Relaxed structures: BaSrTe2

Films of BaSrTe2 with (110) faces were cut to different thicknesses. Each has the bulk's composition, and bare surfaces. Indices refer to the conventional cell of the ordered crystal (P4/mmm). On the cubic axes of the simpler crystal in which Sr and Ba aren't told apart, (110) is of the type {100}. The in-plane lattice was held at the bulk's, and all atoms relaxed.

BaSrTe2 (P4/mmm), relaxed in HSE06 (VASP):
{"group": "P4/mmm", "cell": {"a": 4.868, "c": 6.882}, "sites": [["Ba", "1a", 0, 0, 0], ["Sr", "1d", 0.5, 0.5, 0.5], ["Te", "1b", 0, 0, 0.5], ["Te", "1c", 0.5, 0.5, 0]]}

BaSrTe2 (P4/mmm), relaxed in MS0 (VASP):
{"group": "P4/mmm", "cell": {"a": 4.892, "c": 6.918}, "sites": [["Ba", "1a", 0, 0, 0], ["Sr", "1d", 0.5, 0.5, 0.5], ["Te", "1b", 0, 0, 0.5], ["Te", "1c", 0.5, 0.5, 0]]}

The (110) surface of BaSrTe2 (P4/mmm), 6.8 Å film, relaxed in HSE06 (VASP):
8
Lattice="6.8822 0 0 0 6.8837 0 0 0 16.3988" pbc="T T F"
Te 0 0 6.425
Te 3.441 3.442 6.443
Ba 0 3.442 6.518
Sr 3.441 0 6.691
Sr 3.441 3.442 9.708
Ba 0 0 9.881
Te 3.441 0 9.956
Te 0 3.442 9.974

The (110) surface of BaSrTe2 (P4/mmm), 6.8 Å film, relaxed in PBEsol (Quantum ESPRESSO):
8
Lattice="6.7934 0 0 0 6.7946 0 0 0 16.3988" pbc="T T F"
Te 0 0 6.461
Ba 0 3.397 6.524
Te 3.397 3.397 6.464
Sr 3.397 0 6.708
Sr 3.397 3.397 9.691
Ba 0 0 9.875
Te 3.397 0 9.935
Te 0 3.397 9.938

The (110) surface of BaSrTe2 (P4/mmm), 6.8 Å film, relaxed in r2SCAN (VASP):
8
Lattice="6.9003 0 0 0 6.9018 0 0 0 16.3988" pbc="T T F"
Te 0 0 6.421
Te 3.45 3.451 6.447
Ba 0 3.451 6.511
Sr 3.45 0 6.68
Sr 3.45 3.451 9.719
Ba 0 0 9.888
Te 3.45 0 9.952
Te 0 3.451 9.978

The (110) surface of BaSrTe2 (P4/mmm), 6.8 Å film, relaxed in MS0 (VASP):
8
Lattice="6.9175 0 0 0 6.9184 0 0 0 16.3988" pbc="T T F"
Te 0 0 6.415
Te 3.459 3.459 6.44
Ba 0 3.459 6.514
Sr 3.459 0 6.676
Sr 3.459 3.459 9.723
Ba 0 0 9.885
Te 3.459 0 9.959
Te 0 3.459 9.984

The (110) surface of BaSrTe2 (P4/mmm), 10.2 Å film, relaxed in HSE06 (VASP):
12
Lattice="6.8822 0 0 0 6.8837 0 0 0 19.7977" pbc="T T F"
Te 0 0 6.365
Ba 0 3.442 6.468
Te 3.441 3.442 6.531
Sr 3.441 0 6.638
Ba 0 0 9.899
Te 3.441 0 9.899
Te 0 3.442 9.899
Sr 3.441 3.442 9.899
Sr 3.441 0 13.16
Ba 0 3.442 13.329
Te 3.441 3.442 13.266
Te 0 0 13.433

The (110) surface of BaSrTe2 (P4/mmm), 10.2 Å film, relaxed in PBEsol (Quantum ESPRESSO):
12
Lattice="6.7934 0 0 0 6.7946 0 0 0 19.7977" pbc="T T F"
Te 0 0 6.414
Ba 0 3.397 6.502
Te 3.397 3.397 6.58
Sr 3.397 0 6.676
Ba 0 0 9.899
Te 3.397 0 9.899
Te 0 3.397 9.899
Sr 3.397 3.397 9.899
Sr 3.397 0 13.122
Te 3.397 3.397 13.218
Ba 0 3.397 13.295
Te 0 0 13.384

The (110) surface of BaSrTe2 (P4/mmm), 10.2 Å film, relaxed in r2SCAN (VASP):
12
Lattice="6.9003 0 0 0 6.9018 0 0 0 19.7977" pbc="T T F"
Te 0 0 6.356
Ba 0 3.451 6.449
Te 3.45 3.451 6.524
Sr 3.45 0 6.627
Ba 0 0 9.899
Te 3.45 0 9.899
Te 0 3.451 9.899
Sr 3.45 3.451 9.899
Sr 3.45 0 13.171
Ba 0 3.451 13.348
Te 3.45 3.451 13.273
Te 0 0 13.442

The (110) surface of BaSrTe2 (P4/mmm), 10.2 Å film, relaxed in MS0 (VASP):
12
Lattice="6.9175 0 0 0 6.9184 0 0 0 19.7977" pbc="T T F"
Te 0 0 6.344
Ba 0 3.459 6.449
Te 3.459 3.459 6.511
Sr 3.459 0 6.616
Ba 0 0 9.899
Te 3.459 0 9.899
Te 0 3.459 9.899
Sr 3.459 3.459 9.899
Sr 3.459 0 13.182
Ba 0 3.459 13.349
Te 3.459 3.459 13.287
Te 0 0 13.453

The (110) surface of BaSrTe2 (P4/mmm), 13.6 Å film, relaxed in HSE06 (VASP):
16
Lattice="6.8822 0 0 0 6.8837 0 0 0 23.1965" pbc="T T F"
Te 0 0 6.331
Ba 0 3.442 6.429
Te 3.441 3.442 6.514
Sr 3.441 0 6.663
Ba 0 0 9.846
Te 3.441 0 9.944
Te 0 3.442 9.859
Sr 3.441 3.442 9.859
Te 0 0 13.337
Sr 3.441 0 13.338
Te 3.441 3.442 13.252
Ba 0 3.442 13.35
Sr 3.441 3.442 16.533
Te 3.441 0 16.682
Ba 0 0 16.768
Te 0 3.442 16.866

The (110) surface of BaSrTe2 (P4/mmm), 13.6 Å film, relaxed in PBEsol (Quantum ESPRESSO):
16
Lattice="6.7934 0 0 0 6.7946 0 0 0 23.1965" pbc="T T F"
Te 0 0 6.404
Ba 0 3.397 6.481
Te 3.397 3.397 6.588
Sr 3.397 0 6.729
Ba 0 0 9.872
Te 0 3.397 9.875
Sr 3.397 3.397 9.885
Te 3.397 0 9.972
Te 3.397 3.397 13.225
Te 0 0 13.321
Sr 3.397 0 13.312
Ba 0 3.397 13.324
Sr 3.397 3.397 16.467
Te 3.397 0 16.609
Ba 0 0 16.715
Te 0 3.397 16.793

The (110) surface of BaSrTe2 (P4/mmm), 13.6 Å film, relaxed in r2SCAN (VASP):
16
Lattice="6.9003 0 0 0 6.9018 0 0 0 23.1965" pbc="T T F"
Te 0 0 6.318
Ba 0 3.451 6.407
Te 3.45 3.451 6.507
Sr 3.45 0 6.649
Ba 0 0 9.843
Te 3.45 0 9.939
Te 0 3.451 9.853
Sr 3.45 3.451 9.858
Te 0 0 13.344
Sr 3.45 0 13.339
Te 3.45 3.451 13.257
Ba 0 3.451 13.353
Sr 3.45 3.451 16.548
Te 3.45 0 16.69
Ba 0 0 16.789
Te 0 3.451 16.879

The (110) surface of BaSrTe2 (P4/mmm), 13.6 Å film, relaxed in MS0 (VASP):
16
Lattice="6.9175 0 0 0 6.9184 0 0 0 23.1965" pbc="T T F"
Te 0 0 6.302
Ba 0 3.459 6.402
Te 3.459 3.459 6.488
Sr 3.459 0 6.63
Ba 0 0 9.835
Te 0 3.459 9.849
Te 3.459 0 9.93
Sr 3.459 3.459 9.851
Te 0 0 13.347
Sr 3.459 0 13.345
Te 3.459 3.459 13.266
Ba 0 3.459 13.361
Sr 3.459 3.459 16.566
Te 3.459 0 16.709
Ba 0 0 16.794
Te 0 3.459 16.895

The (110) surface of BaSrTe2 (P4/mmm), 17.0 Å film, relaxed in HSE06 (VASP):
20
Lattice="6.8822 0 0 0 6.8837 0 0 0 26.5954" pbc="T T F"
Te 0 0 6.31
Ba 0 3.442 6.414
Te 3.441 3.442 6.531
Sr 3.441 0 6.658
Ba 0 0 9.819
Te 0 3.442 9.834
Te 3.441 0 9.935
Sr 3.441 3.442 9.881
Te 0 0 13.298
Sr 3.441 0 13.298
Ba 0 3.442 13.298
Te 3.441 3.442 13.298
Te 3.441 0 16.661
Sr 3.441 3.442 16.715
Ba 0 0 16.776
Te 0 3.442 16.762
Sr 3.441 0 19.937
Te 3.441 3.442 20.064
Ba 0 3.442 20.181
Te 0 0 20.286

The (110) surface of BaSrTe2 (P4/mmm), 17.0 Å film, relaxed in PBEsol (Quantum ESPRESSO):
20
Lattice="6.7934 0 0 0 6.7946 0 0 0 26.5954" pbc="T T F"
Te 0 0 6.39
Ba 0 3.397 6.477
Te 3.397 3.397 6.62
Sr 3.397 0 6.734
Ba 0 0 9.858
Te 0 3.397 9.867
Sr 3.397 3.397 9.926
Te 3.397 0 9.978
Te 0 0 13.298
Sr 3.397 0 13.298
Ba 0 3.397 13.298
Te 3.397 3.397 13.298
Te 3.397 0 16.618
Ba 0 0 16.738
Te 0 3.397 16.729
Sr 3.397 3.397 16.669
Sr 3.397 0 19.861
Te 3.397 3.397 19.976
Ba 0 3.397 20.118
Te 0 0 20.206

The (110) surface of BaSrTe2 (P4/mmm), 17.0 Å film, relaxed in r2SCAN (VASP):
20
Lattice="6.9003 0 0 0 6.9018 0 0 0 26.5954" pbc="T T F"
Te 0 0 6.279
Ba 0 3.451 6.374
Te 3.45 3.451 6.505
Sr 3.45 0 6.626
Ba 0 0 9.804
Te 0 3.451 9.816
Te 3.45 0 9.917
Sr 3.45 3.451 9.866
Te 0 0 13.298
Sr 3.45 0 13.298
Ba 0 3.451 13.298
Te 3.45 3.451 13.298
Te 3.45 0 16.678
Sr 3.45 3.451 16.729
Ba 0 0 16.792
Te 0 3.451 16.779
Sr 3.45 0 19.97
Te 3.45 3.451 20.09
Ba 0 3.451 20.221
Te 0 0 20.316

The (110) surface of BaSrTe2 (P4/mmm), 17.0 Å film, relaxed in MS0 (VASP):
20
Lattice="6.9175 0 0 0 6.9184 0 0 0 26.5954" pbc="T T F"
Te 0 0 6.258
Ba 0 3.459 6.361
Te 3.459 3.459 6.478
Sr 3.459 0 6.601
Ba 0 0 9.793
Te 0 3.459 9.806
Te 3.459 0 9.903
Sr 3.459 3.459 9.853
Te 0 0 13.298
Sr 3.459 0 13.298
Ba 0 3.459 13.298
Te 3.459 3.459 13.298
Te 3.459 0 16.692
Sr 3.459 3.459 16.743
Ba 0 0 16.803
Te 0 3.459 16.79
Sr 3.459 0 19.994
Te 3.459 3.459 20.117
Ba 0 3.459 20.234
Te 0 0 20.337
